Relaxed structures: Nb7C2N5

Biaxial strain was applied to Nb7C2N5 in the (010) plane. Positive strain is tensile. The atoms and the rest of the lattice relaxed, so that the only stress is the imposed one.

Nb7C2N5 (Immm), unstable to distortion according to a learned potential, relaxed in r2SCAN (VASP):
{"group": "Immm", "cell": {"a": 3.123, "b": 4.398, "c": 22.228}, "sites": [["C", "4i", 0, 0, 0.4301], ["N", "2a", 0, 0, 0], ["N", "4i", 0, 0, 0.1464], ["N", "4i", 0, 0, 0.2897], ["Nb", "2d", 0, 0.5, 0], ["Nb", "4j", 0, 0.5, 0.1371], ["Nb", "4j", 0, 0.5, 0.28], ["Nb", "4j", 0, 0.5, 0.4257]]}

Nb7C2N5 (Immm), unstable to distortion according to a learned potential, relaxed in PBEsol (VASP):
{"group": "Immm", "cell": {"a": 3.105, "b": 4.377, "c": 21.953}, "sites": [["C", "4i", 0, 0, 0.4296], ["N", "2a", 0, 0, 0], ["N", "4i", 0, 0, 0.1458], ["N", "4i", 0, 0, 0.2888], ["Nb", "2d", 0, 0.5, 0], ["Nb", "4j", 0, 0.5, 0.1386], ["Nb", "4j", 0, 0.5, 0.281], ["Nb", "4j", 0, 0.5, 0.4262]]}

Nb7C2N5 (Immm), -2% biaxial strain in the (010) plane, relaxed in r2SCAN (VASP):
{"group": "Immm", "cell": {"a": 3.06, "b": 4.444, "c": 21.783}, "sites": [["C", "4i", 0, 0, 0.4296], ["N", "2a", 0, 0, 0], ["N", "4i", 0, 0, 0.1458], ["N", "4i", 0, 0, 0.2888], ["Nb", "2d", 0, 0.5, 0], ["Nb", "4j", 0, 0.5, 0.1386], ["Nb", "4j", 0, 0.5, 0.2814], ["Nb", "4j", 0, 0.5, 0.4265]]}

Nb7C2N5 (Immm), -2% biaxial strain in the (010) plane, relaxed in PBEsol (VASP):
{"group": "Immm", "cell": {"a": 3.043, "b": 4.421, "c": 21.514}, "sites": [["C", "4i", 0, 0, 0.429], ["N", "2a", 0, 0, 0], ["N", "4i", 0, 0, 0.1448], ["N", "4i", 0, 0, 0.2874], ["Nb", "2d", 0, 0.5, 0], ["Nb", "4j", 0, 0.5, 0.1402], ["Nb", "4j", 0, 0.5, 0.2829], ["Nb", "4j", 0, 0.5, 0.4271]]}

Nb7C2N5 (Immm), -1% biaxial strain in the (010) plane, relaxed in r2SCAN (VASP):
{"group": "Immm", "cell": {"a": 3.092, "b": 4.42, "c": 22.005}, "sites": [["C", "4i", 0, 0, 0.4299], ["N", "2a", 0, 0, 0], ["N", "4i", 0, 0, 0.1462], ["N", "4i", 0, 0, 0.2894], ["Nb", "2d", 0, 0.5, 0], ["Nb", "4j", 0, 0.5, 0.1378], ["Nb", "4j", 0, 0.5, 0.2806], ["Nb", "4j", 0, 0.5, 0.4261]]}

Nb7C2N5 (Immm), -1% biaxial strain in the (010) plane, relaxed in PBEsol (VASP):
{"group": "Immm", "cell": {"a": 3.074, "b": 4.399, "c": 21.734}, "sites": [["C", "4i", 0, 0, 0.4293], ["N", "2a", 0, 0, 0], ["N", "4i", 0, 0, 0.1454], ["N", "4i", 0, 0, 0.2882], ["Nb", "2d", 0, 0.5, 0], ["Nb", "4j", 0, 0.5, 0.1394], ["Nb", "4j", 0, 0.5, 0.2819], ["Nb", "4j", 0, 0.5, 0.4267]]}

Nb7C2N5 (Immm), +1% biaxial strain in the (010) plane, relaxed in r2SCAN (VASP):
{"group": "Immm", "cell": {"a": 3.154, "b": 4.375, "c": 22.449}, "sites": [["C", "4i", 0, 0, 0.4304], ["N", "2a", 0, 0, 0], ["N", "4i", 0, 0, 0.1465], ["N", "4i", 0, 0, 0.2898], ["Nb", "2d", 0, 0.5, 0], ["Nb", "4j", 0, 0.5, 0.1364], ["Nb", "4j", 0, 0.5, 0.2795], ["Nb", "4j", 0, 0.5, 0.4254]]}

Nb7C2N5 (Immm), +1% biaxial strain in the (010) plane, relaxed in PBEsol (VASP):
{"group": "Immm", "cell": {"a": 3.136, "b": 4.355, "c": 22.173}, "sites": [["C", "4i", 0, 0, 0.4299], ["N", "2a", 0, 0, 0], ["N", "4i", 0, 0, 0.146], ["N", "4i", 0, 0, 0.2891], ["Nb", "2d", 0, 0.5, 0], ["Nb", "4j", 0, 0.5, 0.1378], ["Nb", "4j", 0, 0.5, 0.2804], ["Nb", "4j", 0, 0.5, 0.4259]]}

Nb7C2N5 (Immm), +2% biaxial strain in the (010) plane, relaxed in r2SCAN (VASP):
{"group": "Immm", "cell": {"a": 3.185, "b": 4.353, "c": 22.672}, "sites": [["C", "4i", 0, 0, 0.4307], ["N", "2a", 0, 0, 0], ["N", "4i", 0, 0, 0.1465], ["N", "4i", 0, 0, 0.2898], ["Nb", "2d", 0, 0.5, 0], ["Nb", "4j", 0, 0.5, 0.1356], ["Nb", "4j", 0, 0.5, 0.2791], ["Nb", "4j", 0, 0.5, 0.4251]]}

Nb7C2N5 (Immm), +2% biaxial strain in the (010) plane, relaxed in PBEsol (VASP):
{"group": "Immm", "cell": {"a": 3.167, "b": 4.335, "c": 22.393}, "sites": [["C", "4i", 0, 0, 0.4302], ["N", "2a", 0, 0, 0], ["N", "4i", 0, 0, 0.146], ["N", "4i", 0, 0, 0.2892], ["Nb", "2d", 0, 0.5, 0], ["Nb", "4j", 0, 0.5, 0.137], ["Nb", "4j", 0, 0.5, 0.28], ["Nb", "4j", 0, 0.5, 0.4257]]}

Nb7C2N5 (Immm), +2% biaxial strain in the (010) plane, other dimensions held, relaxed in r2SCAN (VASP):
{"group": "Immm", "cell": {"a": 3.185, "b": 4.398, "c": 22.672}, "sites": [["C", "4i", 0, 0, 0.4305], ["N", "2a", 0, 0, 0], ["N", "4i", 0, 0, 0.1464], ["N", "4i", 0, 0, 0.2896], ["Nb", "2d", 0, 0.5, 0], ["Nb", "4j", 0, 0.5, 0.1358], ["Nb", "4j", 0, 0.5, 0.2793], ["Nb", "4j", 0, 0.5, 0.4252]]}

Nb7C2N5 (Immm), +2% biaxial strain in the (010) plane, other dimensions held, relaxed in PBEsol (VASP):
{"group": "Immm", "cell": {"a": 3.167, "b": 4.377, "c": 22.393}, "sites": [["C", "4i", 0, 0, 0.43], ["N", "2a", 0, 0, 0], ["N", "4i", 0, 0, 0.1459], ["N", "4i", 0, 0, 0.289], ["Nb", "2d", 0, 0.5, 0], ["Nb", "4j", 0, 0.5, 0.1372], ["Nb", "4j", 0, 0.5, 0.2801], ["Nb", "4j", 0, 0.5, 0.4258]]}
